Computed properties of Ba2HfSTe2Se (Immm)

This crystal was built from Ba2ZrSSe3 (Immm) by replacing 66.7% of the Se by Te in an ordered pattern, then replacing Zr by Hf.

Method
VASP relaxed the cell in r2SCAN, with PBE PAW potentials (S, Se, Te, Ba_sv_GW, Hf_pv), a 520 eV cutoff, Gaussian smearing of 0.1 eV. That geometry also served for the hybrid HSE06 (VASP). A copy was also relaxed with PBEsol (VASP).

Computing times, on virtual CPUs of a shared Intel Xeon server
Method | k-points | One run
r2SCAN (VASP) | 7×7×7 | not given
r2SCAN (GPAW) | 7×7×7 | 18 min on 8 CPUs
PBEsol (VASP) | 7×7×7 | not given
MS-PBEl (VASP) | 7×7×7 | not given
HSE06 (VASP) | 6×6×6 | not given
B3PW91 (VASP) | 4×4×4 | not given
One run is the wall time to compute the 7-atom cell from scratch, at fixed geometry with those k-points, plus any analysis of its bands, orbitals and charges, which differs between methods. HSE06 (VASP) takes its exact exchange from every second k-point along each axis.

Spin-orbit coupling is left out of the properties listed below, though the crystal holds Te. The formation energy's elemental references include the S8 molecule.

Structure
The crystal is orthorhombic (Immm). Its primitive cell in extended XYZ format, in Å:
7
Lattice="-4.9804 0 0 0 5.2096 0 2.4902 -2.6048 -8.7923" pbc="T T T"
S -2.49 0 0
Se 0 2.605 0
Te -2.49 2.605 -5.871
Te 0 0 -2.921
Hf 0 0 0
Ba -2.49 2.605 -2.355
Ba 0 0 -6.437

Hf has 2 S at 2.49, 2 Se at 2.60 and 2 Te at 2.92 Å.

Properties
Band gap (eV): r2SCAN gives 0.56, HSE06 gives 0.87, PBEsol gives 0.05
Formation energy (eV/atom): r2SCAN gives −1.958, PBEsol gives −1.689
Volume per atom (Å³): r2SCAN gives 32.59, PBEsol gives 31.25
Harmonic-mean electron mass (m_e): r2SCAN gives 0.271
Harmonic-mean hole mass (m_e): r2SCAN gives 0.37

In r2SCAN the gap is direct; the valence edge is mainly Te p; the conduction edge is mainly Hf d. The hybrid B3PW91 in the program VASP disagrees on the band gap, giving 1.22 eV.

Stability
At 0 K, the machine-learned potential PET-MAD-S 1.6 finds no imaginary vibration in a supercell of 28 atoms.